Relaxed structures: Fe3Co4

One point defect at a time was put into Fe3Co4: Fe vacancy (next to 8 Co); Fe vacancy (next to 7 Co and 1 Fe); Co vacancy (site 1 of 2). The perfect cell has 28 atoms. Its lattice was held, and the atoms relaxed.

Fe3Co4 (R-3m), spin-polarized, relaxed in PBEsol:
{"group": "R-3m", "cell": {"a": 3.951, "c": 16.936}, "sites": [["Co", "6c", 0, 0, 0.1402], ["Co", "6c", 0, 0, 0.2862], ["Fe", "3a", 0, 0, 0], ["Fe", "6c", 0, 0, 0.4292]]}

A neutral Fe vacancy (next to 8 Co) in Fe3Co4 (R-3m), 28-atom cell, spin-polarized, relaxed in PBEsol:
{"group": "R-3m", "cell": {"a": 7.901, "c": 16.936}, "sites": [["Co", "6c", 0, 0, 0.1374], ["Co", "6c", 0, 0, 0.2837], ["Co", "18h", 0.0018, 0.5009, 0.8585], ["Co", "18h", 0.0036, 0.5018, 0.7132], ["Fe", "6c", 0, 0, 0.4279], ["Fe", "9e", 0, 0.5, 0], ["Fe", "18h", 0.0026, 0.5013, 0.5717]]}

A neutral Fe vacancy (next to 7 Co and 1 Fe) in Fe3Co4 (R-3m), 28-atom cell, spin-polarized, relaxed in PBEsol:
{"group": "R3m", "cell": {"a": 7.901, "c": 16.936}, "sites": [["Co", "3a", 0, 0, 0.212], ["Co", "3a", 0, 0, 0.3584], ["Co", "3a", 0, 0, 0.6432], ["Co", "3a", 0, 0, 0.7888], ["Co", "9b", 0.0007, 0.5003, 0.3587], ["Co", "9b", 0.002, 0.501, 0.7857], ["Co", "9b", 0.0057, 0.5029, 0.6401], ["Co", "9b", 0.1695, 0.3391, 0.5484], ["Fe", "3a", 0, 0, 0.0629], ["Fe", "3a", 0, 0, 0.5013], ["Fe", "9b", 0.0004, 0.5002, 0.9292], ["Fe", "9b", 0.0011, 0.5006, 0.5004], ["Fe", "9b", 0.1669, 0.3337, 0.4055]]}

A neutral Co vacancy (site 1 of 2) in Fe3Co4 (R-3m), 28-atom cell, spin-polarized, relaxed in PBEsol (doubtful: the result may have an error that comes from the set-up or the analysis):
{"group": "R3m", "cell": {"a": 7.901, "c": 16.936}, "sites": [["Co", "3a", 0, 0, 0.2154], ["Co", "3a", 0, 0, 0.3606], ["Co", "3a", 0, 0, 0.7833], ["Co", "9b", 0.0044, 0.5022, 0.3579], ["Co", "9b", 0.1668, 0.3335, 0.9734], ["Co", "9b", 0.167, 0.3339, 0.547], ["Co", "9b", 0.167, 0.334, 0.1199], ["Fe", "3a", 0, 0, 0.07], ["Fe", "3a", 0, 0, 0.5049], ["Fe", "3a", 0, 0, 0.9273], ["Fe", "9b", 0.0008, 0.5004, 0.0714], ["Fe", "9b", 0.1668, 0.3335, 0.8325], ["Fe", "9b", 0.1715, 0.3431, 0.2639]]}
